Relaxed structures: LaPd3

Biaxial strain was applied to LaPd3 in the (001) plane. Positive strain is tensile. The atoms and the rest of the lattice relaxed, so that the only stress is the imposed one.

LaPd3 (Pm-3m), -1% biaxial strain in the (001) plane, relaxed in PBEsol (VASP):
{"group": "P4/mmm", "cell": {"a": 4.109, "c": 4.193}, "sites": [["La", "1a", 0, 0, 0], ["Pd", "1c", 0.5, 0.5, 0], ["Pd", "2e", 0, 0.5, 0.5]]}

LaPd3 (Pm-3m), -1% biaxial strain in the (001) plane, relaxed in PBE (GPAW):
{"group": "P4/mmm", "cell": {"a": 4.194, "c": 4.279}, "sites": [["La", "1a", 0, 0, 0], ["Pd", "1c", 0.5, 0.5, 0], ["Pd", "2e", 0, 0.5, 0.5]]}

LaPd3 (Pm-3m), -2% biaxial strain in the (001) plane, relaxed in PBEsol (VASP):
{"group": "P4/mmm", "cell": {"a": 4.067, "c": 4.236}, "sites": [["La", "1a", 0, 0, 0], ["Pd", "1c", 0.5, 0.5, 0], ["Pd", "2e", 0, 0.5, 0.5]]}

LaPd3 (Pm-3m), -2% biaxial strain in the (001) plane, relaxed in PBE (GPAW):
{"group": "P4/mmm", "cell": {"a": 4.151, "c": 4.321}, "sites": [["La", "1a", 0, 0, 0], ["Pd", "1c", 0.5, 0.5, 0], ["Pd", "2e", 0, 0.5, 0.5]]}

LaPd3 (Pm-3m), -3% biaxial strain in the (001) plane, relaxed in PBEsol (VASP):
{"group": "P4/mmm", "cell": {"a": 4.026, "c": 4.278}, "sites": [["La", "1a", 0, 0, 0], ["Pd", "1c", 0.5, 0.5, 0], ["Pd", "2e", 0, 0.5, 0.5]]}

LaPd3 (Pm-3m), -3% biaxial strain in the (001) plane, relaxed in PBE (GPAW):
{"group": "P4/mmm", "cell": {"a": 4.109, "c": 4.362}, "sites": [["La", "1a", 0, 0, 0], ["Pd", "1c", 0.5, 0.5, 0], ["Pd", "2e", 0, 0.5, 0.5]]}

LaPd3 (Pm-3m), -3% biaxial strain in the (001) plane, relaxed in r2SCAN (VASP):
{"group": "P4/mmm", "cell": {"a": 4.077, "c": 4.327}, "sites": [["La", "1a", 0, 0, 0], ["Pd", "1c", 0.5, 0.5, 0], ["Pd", "2e", 0, 0.5, 0.5]]}

LaPd3 (Pm-3m), -3% biaxial strain in the (001) plane, other dimensions held, relaxed in PBEsol (VASP):
{"group": "P4/mmm", "cell": {"a": 4.026, "c": 4.15}, "sites": [["La", "1a", 0, 0, 0], ["Pd", "1c", 0.5, 0.5, 0], ["Pd", "2e", 0, 0.5, 0.5]]}

LaPd3 (Pm-3m), -3% biaxial strain in the (001) plane, other dimensions held, relaxed in PBE (GPAW):
{"group": "P4/mmm", "cell": {"a": 4.109, "c": 4.236}, "sites": [["La", "1a", 0, 0, 0], ["Pd", "1c", 0.5, 0.5, 0], ["Pd", "2e", 0, 0.5, 0.5]]}
